Relaxed structures: Sc4Ru2PdGa

In Sc4Ru2PdGa, one Ru atom in 8 was replaced by Cu, Ag or Ir. All runs used one cell of 32 atoms, in which the atoms and the lattice relaxed.

Sc4Ru2PdGa (R-3m), relaxed in PBEsol:
{"group": "R-3m", "cell": {"a": 4.545, "c": 22.43}, "sites": [["Ga", "3b", 0, 0, 0.5], ["Pd", "3a", 0, 0, 0], ["Ru", "6c", 0, 0, 0.2488], ["Sc", "6c", 0, 0, 0.1233], ["Sc", "6c", 0, 0, 0.374]]}

Sc4Ru2PdGa (R-3m), relaxed in r2SCAN+D3(BJ):
{"group": "R-3m", "cell": {"a": 4.555, "c": 22.491}, "sites": [["Ga", "3b", 0, 0, 0.5], ["Pd", "3a", 0, 0, 0], ["Ru", "6c", 0, 0, 0.2488], ["Sc", "6c", 0, 0, 0.1234], ["Sc", "6c", 0, 0, 0.3741]]}

Sc4Ru2PdGa (R-3m), relaxed in HSE06:
{"group": "R-3m", "cell": {"a": 4.579, "c": 22.608}, "sites": [["Ga", "3b", 0, 0, 0.5], ["Pd", "3a", 0, 0, 0], ["Ru", "6c", 0, 0, 0.2488], ["Sc", "6c", 0, 0, 0.1234], ["Sc", "6c", 0, 0, 0.3741]]}

Cu substituting for Ru in Sc4Ru2PdGa (R-3m), 1 in 8, relaxed in r2SCAN:
{"group": "R3m", "cell": {"a": 9.184, "c": 22.626}, "sites": [["Cu", "3a", 0, 0, 0.25], ["Ga", "3a", 0, 0, 0.9993], ["Ga", "9b", 0.1675, 0.335, 0.3339], ["Pd", "3a", 0, 0, 0.4997], ["Pd", "9b", 0.0008, 0.5004, 0.4999], ["Ru", "3a", 0, 0, 0.7471], ["Ru", "9b", 0.1667, 0.3334, 0.0828], ["Ru", "9b", 0.1673, 0.3346, 0.5845], ["Sc", "3a", 0, 0, 0.1248], ["Sc", "3a", 0, 0, 0.3772], ["Sc", "3a", 0, 0, 0.6233], ["Sc", "3a", 0, 0, 0.8734], ["Sc", "9b", 0.0005, 0.5003, 0.6239], ["Sc", "9b", 0.1671, 0.3341, 0.7101], ["Sc", "9b", 0.1675, 0.335, 0.4595], ["Sc", "9b", 0.1684, 0.3369, 0.2073]]}

Cu substituting for Ru in Sc4Ru2PdGa (R-3m), 1 in 8, relaxed in PBEsol:
{"group": "R3m", "cell": {"a": 9.106, "c": 22.442}, "sites": [["Cu", "3a", 0, 0, 0.7499], ["Ga", "3a", 0, 0, 0.0007], ["Ga", "9b", 0.0013, 0.5007, 0.9996], ["Pd", "3a", 0, 0, 0.5004], ["Pd", "9b", 0.167, 0.334, 0.8334], ["Ru", "3a", 0, 0, 0.2528], ["Ru", "9b", 0.0002, 0.5001, 0.2505], ["Ru", "9b", 0.0013, 0.5007, 0.7489], ["Sc", "3a", 0, 0, 0.1266], ["Sc", "3a", 0, 0, 0.3768], ["Sc", "3a", 0, 0, 0.6228], ["Sc", "3a", 0, 0, 0.8751], ["Sc", "9b", 0.0008, 0.5004, 0.6232], ["Sc", "9b", 0.0015, 0.5008, 0.8738], ["Sc", "9b", 0.0035, 0.5018, 0.1261], ["Sc", "9b", 0.1669, 0.3338, 0.7095]]}

Cu substituting for Ru in Sc4Ru2PdGa (R-3m), 1 in 8, relaxed in r2SCAN+D3(BJ):
{"group": "R3m", "cell": {"a": 9.128, "c": 22.491}, "sites": [["Cu", "3a", 0, 0, 0.75], ["Ga", "3a", 0, 0, 0.0008], ["Ga", "9b", 0.0017, 0.5008, 0.9995], ["Pd", "3a", 0, 0, 0.5003], ["Pd", "9b", 0.167, 0.3339, 0.8334], ["Ru", "3a", 0, 0, 0.2528], ["Ru", "9b", 0.0002, 0.5001, 0.2506], ["Ru", "9b", 0.0012, 0.5006, 0.7488], ["Sc", "3a", 0, 0, 0.1265], ["Sc", "3a", 0, 0, 0.3767], ["Sc", "3a", 0, 0, 0.6231], ["Sc", "3a", 0, 0, 0.8752], ["Sc", "9b", 0.0009, 0.5004, 0.6234], ["Sc", "9b", 0.0014, 0.5007, 0.8739], ["Sc", "9b", 0.0033, 0.5016, 0.1259], ["Sc", "9b", 0.1668, 0.3335, 0.7094]]}

Cu substituting for Ru in Sc4Ru2PdGa (R-3m), 1 in 8, relaxed in HSE06:
{"group": "R3m", "cell": {"a": 9.182, "c": 22.639}, "sites": [["Cu", "3a", 0, 0, 0.251], ["Ga", "3a", 0, 0, 0.9996], ["Ga", "9b", 0.1676, 0.3353, 0.3338], ["Pd", "3a", 0, 0, 0.4997], ["Pd", "9b", 0.002, 0.501, 0.4997], ["Ru", "3a", 0, 0, 0.7468], ["Ru", "9b", 0.0004, 0.5002, 0.7496], ["Ru", "9b", 0.1672, 0.3345, 0.5843], ["Sc", "3a", 0, 0, 0.1246], ["Sc", "3a", 0, 0, 0.3777], ["Sc", "3a", 0, 0, 0.6232], ["Sc", "3a", 0, 0, 0.8733], ["Sc", "9b", 0.0018, 0.5009, 0.624], ["Sc", "9b", 0.167, 0.3339, 0.7101], ["Sc", "9b", 0.1678, 0.3356, 0.4594], ["Sc", "9b", 0.1688, 0.3377, 0.2071]]}

Ag substituting for Ru in Sc4Ru2PdGa (R-3m), 1 in 8, relaxed in r2SCAN:
{"group": "R3m", "cell": {"a": 9.215, "c": 22.699}, "sites": [["Ag", "3a", 0, 0, 0.7502], ["Ga", "3a", 0, 0, 0.0003], ["Ga", "9b", 0.0008, 0.5004, 0.9997], ["Pd", "3a", 0, 0, 0.5003], ["Pd", "9b", 0.1671, 0.3342, 0.8334], ["Ru", "3a", 0, 0, 0.2528], ["Ru", "9b", 0.001, 0.5005, 0.7489], ["Ru", "9b", 0.1668, 0.3335, 0.5838], ["Sc", "3a", 0, 0, 0.1268], ["Sc", "3a", 0, 0, 0.376], ["Sc", "3a", 0, 0, 0.6207], ["Sc", "3a", 0, 0, 0.8769], ["Sc", "9b", 0.0036, 0.5018, 0.8741], ["Sc", "9b", 0.0092, 0.5046, 0.1269], ["Sc", "9b", 0.1668, 0.3336, 0.9565], ["Sc", "9b", 0.1698, 0.3395, 0.7088]]}

Ag substituting for Ru in Sc4Ru2PdGa (R-3m), 1 in 8, relaxed in PBEsol:
{"group": "R3m", "cell": {"a": 9.137, "c": 22.513}, "sites": [["Ag", "3a", 0, 0, 0.2499], ["Ga", "3a", 0, 0, 0.9997], ["Ga", "9b", 0.1668, 0.3335, 0.3335], ["Pd", "3a", 0, 0, 0.4997], ["Pd", "9b", 0.0006, 0.5003, 0.5], ["Ru", "3a", 0, 0, 0.7474], ["Ru", "9b", 0.0001, 0.5, 0.7496], ["Ru", "9b", 0.1672, 0.3344, 0.5844], ["Sc", "3a", 0, 0, 0.1232], ["Sc", "3a", 0, 0, 0.3793], ["Sc", "3a", 0, 0, 0.624], ["Sc", "3a", 0, 0, 0.8732], ["Sc", "9b", 0.0003, 0.5001, 0.3769], ["Sc", "9b", 0.0062, 0.5031, 0.6245], ["Sc", "9b", 0.1684, 0.3367, 0.4593], ["Sc", "9b", 0.1712, 0.3424, 0.2065]]}

Ag substituting for Ru in Sc4Ru2PdGa (R-3m), 1 in 8, relaxed in r2SCAN+D3(BJ):
{"group": "R3m", "cell": {"a": 9.16, "c": 22.562}, "sites": [["Ag", "3a", 0, 0, 0.2498], ["Ga", "3a", 0, 0, 0.9996], ["Ga", "9b", 0.167, 0.334, 0.3336], ["Pd", "3a", 0, 0, 0.4997], ["Pd", "9b", 0.0006, 0.5003, 0.5], ["Ru", "3a", 0, 0, 0.7473], ["Ru", "9b", 0.0001, 0.5001, 0.7495], ["Ru", "9b", 0.1672, 0.3343, 0.5844], ["Sc", "3a", 0, 0, 0.1231], ["Sc", "3a", 0, 0, 0.3791], ["Sc", "3a", 0, 0, 0.6241], ["Sc", "3a", 0, 0, 0.8733], ["Sc", "9b", 0.0002, 0.5001, 0.3768], ["Sc", "9b", 0.006, 0.503, 0.6246], ["Sc", "9b", 0.1684, 0.3367, 0.4592], ["Sc", "9b", 0.1711, 0.3423, 0.2066]]}

Ag substituting for Ru in Sc4Ru2PdGa (R-3m), 1 in 8, relaxed in HSE06:
{"group": "R3m", "cell": {"a": 9.212, "c": 22.706}, "sites": [["Ag", "3a", 0, 0, 0.25], ["Ga", "3a", 0, 0, 0.9998], ["Ga", "9b", 0.1675, 0.3349, 0.3338], ["Pd", "3a", 0, 0, 0.4996], ["Pd", "9b", 0.0018, 0.5009, 0.4998], ["Ru", "3a", 0, 0, 0.747], ["Ru", "9b", 0.0005, 0.5003, 0.7496], ["Ru", "9b", 0.1671, 0.3343, 0.5843], ["Sc", "3a", 0, 0, 0.123], ["Sc", "3a", 0, 0, 0.3796], ["Sc", "3a", 0, 0, 0.6239], ["Sc", "3a", 0, 0, 0.8731], ["Sc", "9b", 0.0002, 0.5001, 0.3769], ["Sc", "9b", 0.0069, 0.5034, 0.6246], ["Sc", "9b", 0.1687, 0.3373, 0.4592], ["Sc", "9b", 0.1714, 0.3429, 0.2064]]}

Ir substituting for Ru in Sc4Ru2PdGa (R-3m), 1 in 8, relaxed in r2SCAN:
{"group": "R3m", "cell": {"a": 9.177, "c": 22.605}, "sites": [["Ga", "3a", 0, 0, 0.0006], ["Ga", "9b", 0.0044, 0.5022, 0.9989], ["Ir", "3a", 0, 0, 0.7495], ["Pd", "3a", 0, 0, 0.5003], ["Pd", "9b", 0.1668, 0.3336, 0.8335], ["Ru", "3a", 0, 0, 0.2517], ["Ru", "9b", 0.0002, 0.5001, 0.7488], ["Ru", "9b", 0.0005, 0.5002, 0.2513], ["Sc", "3a", 0, 0, 0.1262], ["Sc", "3a", 0, 0, 0.3769], ["Sc", "3a", 0, 0, 0.624], ["Sc", "3a", 0, 0, 0.8745], ["Sc", "9b", 0.0005, 0.5002, 0.3765], ["Sc", "9b", 0.0009, 0.5004, 0.126], ["Sc", "9b", 0.0013, 0.5006, 0.6233], ["Sc", "9b", 0.1669, 0.3338, 0.2071]]}

Ir substituting for Ru in Sc4Ru2PdGa (R-3m), 1 in 8, relaxed in PBEsol:
{"group": "R3m", "cell": {"a": 9.1, "c": 22.431}, "sites": [["Ga", "3a", 0, 0, 0.0006], ["Ga", "9b", 0.0037, 0.5019, 0.9991], ["Ir", "3a", 0, 0, 0.7495], ["Pd", "3a", 0, 0, 0.5002], ["Pd", "9b", 0, 0.5, 0.5001], ["Ru", "3a", 0, 0, 0.2516], ["Ru", "9b", 0.0002, 0.5001, 0.7488], ["Ru", "9b", 0.0005, 0.5002, 0.2512], ["Sc", "3a", 0, 0, 0.1263], ["Sc", "3a", 0, 0, 0.3769], ["Sc", "3a", 0, 0, 0.6237], ["Sc", "3a", 0, 0, 0.8746], ["Sc", "9b", 0.0002, 0.5001, 0.3765], ["Sc", "9b", 0.0011, 0.5005, 0.6233], ["Sc", "9b", 0.0012, 0.5006, 0.1261], ["Sc", "9b", 0.1668, 0.3335, 0.2071]]}

Ir substituting for Ru in Sc4Ru2PdGa (R-3m), 1 in 8, relaxed in r2SCAN+D3(BJ):
{"group": "R3m", "cell": {"a": 9.121, "c": 22.478}, "sites": [["Ga", "3a", 0, 0, 0.9994], ["Ga", "9b", 0.1687, 0.3374, 0.3343], ["Ir", "3a", 0, 0, 0.2506], ["Pd", "3a", 0, 0, 0.4998], ["Pd", "9b", 0.0002, 0.5001, 0.4999], ["Ru", "3a", 0, 0, 0.7483], ["Ru", "9b", 0.1668, 0.3335, 0.5845], ["Ru", "9b", 0.1669, 0.3338, 0.0821], ["Sc", "3a", 0, 0, 0.1254], ["Sc", "3a", 0, 0, 0.376], ["Sc", "3a", 0, 0, 0.6232], ["Sc", "3a", 0, 0, 0.8739], ["Sc", "9b", 0.0004, 0.5002, 0.1262], ["Sc", "9b", 0.1668, 0.3336, 0.9569], ["Sc", "9b", 0.1672, 0.3343, 0.2074], ["Sc", "9b", 0.1673, 0.3345, 0.7099]]}

Ir substituting for Ru in Sc4Ru2PdGa (R-3m), 1 in 8, relaxed in HSE06:
{"group": "R3m", "cell": {"a": 9.169, "c": 22.586}, "sites": [["Ga", "3a", 0, 0, 0.0005], ["Ga", "9b", 0.0042, 0.5021, 0.999], ["Ir", "3a", 0, 0, 0.7493], ["Pd", "3a", 0, 0, 0.5002], ["Pd", "9b", 0.1667, 0.3334, 0.8334], ["Ru", "3a", 0, 0, 0.2516], ["Ru", "9b", 0.0001, 0.5, 0.7489], ["Ru", "9b", 0.0004, 0.5002, 0.2513], ["Sc", "3a", 0, 0, 0.1262], ["Sc", "3a", 0, 0, 0.3768], ["Sc", "3a", 0, 0, 0.624], ["Sc", "3a", 0, 0, 0.8746], ["Sc", "9b", 0.0002, 0.5001, 0.3765], ["Sc", "9b", 0.001, 0.5005, 0.126], ["Sc", "9b", 0.0012, 0.5006, 0.6234], ["Sc", "9b", 0.1669, 0.3338, 0.2071]]}
